Relaxed structures: HfWTi2O8

In HfWTi2O8, one Ti atom in 8 (site 1 of 2) was replaced by Sc or Ta. All runs used one cell of 48 atoms, in which the atoms and the lattice relaxed.

HfWTi2O8 (Pm), relaxed in PBEsol:
{"group": "Pm", "cell": {"a": 6.394, "b": 3.963, "c": 8.191, "beta": 90.01}, "sites": [["Hf", "1a", 0.4995, 0, 0.8592], ["O", "1a", 0.0006, 0, 0.3729], ["O", "1a", 0.2475, 0, 0.723], ["O", "1a", 0.5003, 0, 0.1064], ["O", "1a", 0.7505, 0, 0.7219], ["O", "1b", 0.2644, 0.5, 0.276], ["O", "1b", 0.4998, 0.5, 0.917], ["O", "1b", 0.7375, 0.5, 0.2751], ["O", "1b", 0.9993, 0.5, 0.6102], ["Ti", "1b", 0.0007, 0.5, 0.3706], ["Ti", "1b", 0.5006, 0.5, 0.1602], ["W", "1a", 0.9994, 0, 0.6075]]}

Sc substituting for Ti (site 1 of 2) in HfWTi2O8 (Pm), 1 in 8, relaxed in PBEsol:
48
Lattice="6.32 7.9013 -0.0002 6.32 -7.9013 -0.0002 6.3219 0 -8.5691" pbc="T T T"
O 9.477 -3.948 -7.721
O 9.481 -0.067 -7.709
O 15.797 -0.003 -7.721
O 9.481 4.018 -7.709
Ti 9.493 -1.987 -7.362
Ti 15.813 -1.964 -7.362
Ti 15.787 1.975 -7.206
Sc 9.469 1.975 -7.101
O 11.114 -1.953 -6.537
O 14.224 -2.003 -6.465
O 7.904 -1.947 -6.465
O 11.114 5.904 -6.537
O 10.936 -5.926 -6.211
O 14.308 1.975 -6.226
O 7.836 1.975 -6.029
O 11.083 1.975 -6.004
Ti 6.332 -1.973 -5.606
Ti 12.652 -1.977 -5.606
O 12.51 -3.883 -5.177
O 6.19 -0.068 -5.177
O 12.737 -0.068 -5.182
Ti 6.249 1.975 -5.25
Ti 12.683 1.975 -5.249
O 12.737 4.019 -5.182
O 6.317 -1.975 -3.621
O 12.637 -1.976 -3.621
W 6.338 -3.99 -3.294
W 6.308 0.04 -3.292
W 12.658 0.039 -3.294
W 6.308 3.911 -3.292
O 6.294 1.975 -3.199
O 12.672 1.975 -3.201
O 7.906 -0.034 -2.363
O 7.906 3.985 -2.363
O 7.882 -3.885 -2.295
O 11.108 -3.886 -2.255
O 4.788 -0.065 -2.255
O 14.202 -0.066 -2.295
O 11.081 -0.033 -2.327
O 11.081 3.984 -2.327
Hf 9.483 -3.969 -1.159
Hf 3.163 0.019 -1.159
Hf 9.482 0.021 -1.202
Hf 9.482 3.93 -1.202
O 3.149 -1.994 -0.72
O 9.469 -1.957 -0.72
O 3.148 1.975 -0.72
O 9.466 1.975 -0.696

Ta substituting for Ti (site 1 of 2) in HfWTi2O8 (Pm), 1 in 8, relaxed in PBEsol:
48
Lattice="6.4177 7.9345 -0.0002 6.4177 -7.9345 -0.0002 6.4185 0 -8.2091" pbc="T T T"
O 9.624 0.033 -7.355
O 9.624 3.935 -7.355
O 9.629 -3.975 -7.341
O 16.046 0.007 -7.341
Ti 9.626 -2.05 -6.889
Ti 16.044 -1.917 -6.889
Ta 9.623 1.984 -6.888
Ti 16.046 1.984 -6.885
O 8.113 -1.985 -5.957
O 11.137 -1.983 -5.954
O 14.53 -1.982 -5.957
O 11.137 5.95 -5.954
O 11.106 -5.951 -5.898
O 8.104 1.984 -5.875
O 11.145 1.984 -5.88
O 14.563 1.984 -5.905
Ti 6.417 -1.987 -5.165
Ti 12.834 -1.98 -5.166
O 12.835 0.005 -5.156
O 12.835 3.962 -5.156
O 12.836 -3.97 -5.146
O 6.418 0.002 -5.146
Ti 6.356 1.984 -5.095
Ti 12.897 1.984 -5.103
W 6.418 -3.965 -3.238
O 6.418 -1.981 -3.216
O 12.836 -1.986 -3.216
W 6.42 0.002 -3.232
W 12.836 -0.002 -3.238
O 6.403 1.984 -3.15
O 12.854 1.984 -3.162
W 6.42 3.965 -3.232
O 8.03 -3.945 -2.31
O 11.228 -3.949 -2.299
O 4.81 -0.018 -2.299
O 8.025 -0.003 -2.292
O 11.235 -0.001 -2.292
O 14.448 -0.022 -2.311
O 8.025 3.97 -2.292
O 11.235 3.968 -2.292
Hf 9.626 -3.933 -1.207
Hf 3.208 -0.034 -1.207
Hf 9.63 0.009 -1.18
Hf 9.63 3.959 -1.18
O 3.21 -1.988 -0.668
O 9.628 -1.979 -0.668
O 3.203 1.984 -0.709
O 9.629 1.984 -0.68
